Relaxed structures: Hf2Te3

Films of Hf2Te3 were cut with (10-10) or (11-20) faces. Each has the bulk's composition, and bare surfaces. The in-plane lattice was held at the bulk's, and all atoms relaxed.

Hf2Te3 (R-3), relaxed in r2SCAN:
{"group": "R-3", "cell": {"a": 7.015, "c": 19.796}, "sites": [["Hf", "3a", 0, 0, 0], ["Hf", "3b", 0, 0, 0.5], ["Hf", "6c", 0, 0, 0.1605], ["Te", "18f", 0.0017, 0.6552, 0.9205]]}

Hf2Te3 (R-3), relaxed in PBEsol:
{"group": "R-3", "cell": {"a": 6.845, "c": 19.735}, "sites": [["Hf", "3a", 0, 0, 0], ["Hf", "3b", 0, 0, 0.5], ["Hf", "6c", 0, 0, 0.1604], ["Te", "18f", 0.0032, 0.6518, 0.9224]]}

The (10-10) surface of Hf2Te3 (R-3), 7.9 Å film, relaxed in r2SCAN:
40
Lattice="7.0139 0 0 0 19.801 0 0 0 19.1424" pbc="T T F"
Te 0.541 1.928 5.984
Te 4.817 4.917 6.148
Te 5.59 17.537 6.173
Te 1.377 14.784 6.353
Te 6.517 11.287 6.547
Te 2.278 8.461 6.568
Hf 2.545 3.506 7.028
Hf 3.593 16.166 7.303
Hf 4.287 10.025 7.603
Hf 6.329 3.147 8.141
Hf 3.455 6.294 8.191
Te 3.983 1.524 8.308
Te 0.94 5.29 8.519
Hf 0.422 13.135 8.482
Hf 6.934 16.399 8.475
Te 2.155 18.183 8.493
Te 5.758 8.093 8.775
Hf 0.953 9.836 9.014
Te 4.901 14.504 9.042
Te 2.952 11.883 9.077
Te 0.555 1.317 10.065
Hf 2.553 3.365 10.128
Te 5.62 18.498 10.1
Te 4.763 5.108 10.368
Te 2.567 7.91 10.623
Te 1.352 14.818 10.65
Hf 3.085 0.066 10.661
Hf 3.587 16.603 10.667
Te 6.538 11.677 10.834
Hf 0.051 6.906 10.952
Hf 4.192 10.054 11.001
Hf 6.234 3.176 11.539
Hf 6.927 16.836 11.84
Hf 0.962 9.695 12.115
Te 4.004 1.914 12.595
Te 1.229 4.739 12.574
Te 2.13 18.218 12.79
Te 5.704 8.283 12.995
Te 4.931 15.465 12.97
Te 2.966 11.273 13.158

The (10-10) surface of Hf2Te3 (R-3), 7.9 Å film, relaxed in PBEsol:
40
Lattice="6.8444 0 0 0 19.736 0 0 0 19.1424" pbc="T T F"
Te 0.377 1.848 6.207
Te 4.664 4.827 6.175
Te 1.22 14.833 6.302
Te 5.395 17.58 6.278
Te 6.432 11.214 6.529
Te 2.135 8.371 6.572
Hf 2.401 3.437 7.091
Hf 3.44 16.111 7.35
Hf 4.174 9.946 7.513
Hf 3.401 6.296 8.177
Te 3.811 1.459 8.358
Hf 6.032 3.205 8.359
Hf 0.443 13.114 8.401
Te 0.912 5.291 8.543
Hf 6.712 16.388 8.525
Te 2.08 18.155 8.558
Te 5.646 8.045 8.742
Hf 0.949 9.811 8.971
Te 2.946 11.839 8.994
Te 4.776 14.405 9.025
Te 0.476 1.318 10.148
Te 5.49 18.489 10.117
Hf 2.473 3.347 10.172
Te 4.62 5.112 10.4
Te 2.51 7.866 10.6
Te 1.342 14.739 10.585
Hf 3.554 16.505 10.617
Hf 2.979 0.043 10.741
Hf 4.235 9.952 10.783
Te 6.456 11.698 10.785
Hf 0.021 6.861 10.966
Hf 6.093 3.211 11.63
Hf 6.827 16.783 11.793
Hf 1.021 9.721 12.052
Te 3.835 1.943 12.614
Te 1.287 4.786 12.57
Te 2.203 18.061 12.84
Te 3.045 11.31 12.935
Te 4.871 15.314 12.865
Te 5.602 8.33 12.968

The (11-20) surface of Hf2Te3 (R-3), 10.3 Å film, relaxed in r2SCAN:
30
Lattice="10.4473 0.1073 0 -1.1094 7.6637 0 0 0 22.2724" pbc="T T F"
Te 0.485 5.833 6.019
Te 4.26 1.198 6.406
Te 7.405 3.722 6.44
Hf 4.795 3.717 7.624
Hf -0.467 4.022 7.888
Hf 2.533 6.331 7.869
Hf 6.647 1.381 7.991
Te 9.477 1.353 8.684
Te 5.297 6.333 8.831
Te 2.155 3.649 8.897
Te 2.607 0.177 9.962
Te 8.651 5.248 9.998
Te 5.63 2.74 10.18
Hf 0.951 5.203 11.048
Hf 0 0 11.136
Hf 5.224 0.054 11.136
Hf 8.387 2.568 11.225
Te 3.708 5.031 12.092
Te 0.687 2.523 12.275
Te 6.731 7.594 12.311
Te 4.041 1.438 13.441
Te 7.183 4.122 13.376
Te -0.139 6.418 13.588
Hf 2.691 6.39 14.281
Hf 6.805 1.44 14.403
Hf 9.805 3.749 14.384
Hf 4.543 4.054 14.648
Te 1.933 4.049 15.832
Te 5.078 6.573 15.866
Te 8.852 1.938 16.254

The (11-20) surface of Hf2Te3 (R-3), 10.3 Å film, relaxed in PBEsol:
30
Lattice="10.283 -0.0012 0 -1.1708 7.5844 0 0 0 22.2724" pbc="T T F"
Te 0.522 5.723 6.063
Te 4.14 1.123 6.509
Te 7.283 3.599 6.538
Hf 4.686 3.628 7.673
Hf -0.462 3.982 7.948
Hf 2.481 6.234 7.995
Hf 6.507 1.273 8.092
Te 9.32 1.223 8.723
Te 5.226 6.165 8.905
Te 2.116 3.545 8.966
Te 2.555 0.225 9.967
Te 8.456 5.079 10.026
Te 5.475 2.689 10.218
Hf 0.932 5.173 11.044
Hf 0 0 11.136
Hf 5.141 -0.001 11.136
Hf 8.18 2.411 11.228
Te 3.637 4.894 12.054
Te 0.657 2.505 12.246
Te 6.557 7.358 12.305
Te 6.996 4.038 13.306
Te 3.886 1.418 13.368
Te -0.208 6.36 13.549
Hf 2.606 6.31 14.181
Hf 6.631 1.349 14.277
Hf 9.574 3.601 14.324
Hf 4.426 3.956 14.6
Te 1.829 3.984 15.734
Te 4.972 6.46 15.763
Te 8.59 1.86 16.209
